Relaxed structures: GeSi5

In GeSi5, every Ge atom was replaced by C or Sn. Each began in the structure of GeSi5, and the atoms and the lattice relaxed within its symmetry.

GeSi5 (Amm2), relaxed in PBE:
{"group": "Amm2", "cell": {"a": 6.412, "b": 3.882, "c": 20.167}, "sites": [["Ge", "4c", 0.3069, 0, 0.7779], ["Si", "4c", 0.1846, 0, 0.2197], ["Si", "4c", 0.1857, 0, 0.8914], ["Si", "4c", 0.1868, 0, 0.5556], ["Si", "4c", 0.3135, 0, 0.4453], ["Si", "4c", 0.3137, 0, 0.11]]}

CSi5 (Amm2), relaxed in PBE:
{"group": "Amm2", "cell": {"a": 5.925, "b": 3.584, "c": 19.081}, "sites": [["C", "4c", 0.3602, 0, 0.7789], ["Si", "4c", 0.1921, 0, 0.5546], ["Si", "4c", 0.2006, 0, 0.8679], ["Si", "4c", 0.2188, 0, 0.2408], ["Si", "4c", 0.305, 0, 0.4375], ["Si", "4c", 0.3053, 0, 0.1203]]}

SnSi5 (Amm2), held on the lattice of GeSi5, relaxed in PBE:
{"group": "Amm2", "cell": {"a": 6.409, "b": 3.886, "c": 20.159}, "sites": [["Si", "4c", 0.1785, 0, 0.2102], ["Si", "4c", 0.1818, 0, 0.9006], ["Si", "4c", 0.1851, 0, 0.5556], ["Si", "4c", 0.3162, 0, 0.4485], ["Si", "4c", 0.3169, 0, 0.1052], ["Sn", "4c", 0.2892, 0, 0.7799]]}
